Relaxed structures: NiAs

In NiAs, every As atom was replaced by P, Sb or Bi. Each began in the structure of NiAs, and the atoms and the lattice relaxed within its symmetry.

NiP (P63/mmc), relaxed in PBE:
{"group": "P6_3/mmc", "cell": {"a": 3.445, "c": 4.898}, "sites": [["Ni", "2a", 0, 0, 0], ["P", "2c", "1/3", "2/3", 0.25]]}

NiP (P63/mmc), held on the lattice of NiAs, spin-polarized, relaxed in PBE:
{"group": "P6_3/mmc", "cell": {"a": 3.65, "c": 5.038}, "sites": [["Ni", "2a", 0, 0, 0], ["P", "2c", "1/3", "2/3", 0.25]]}
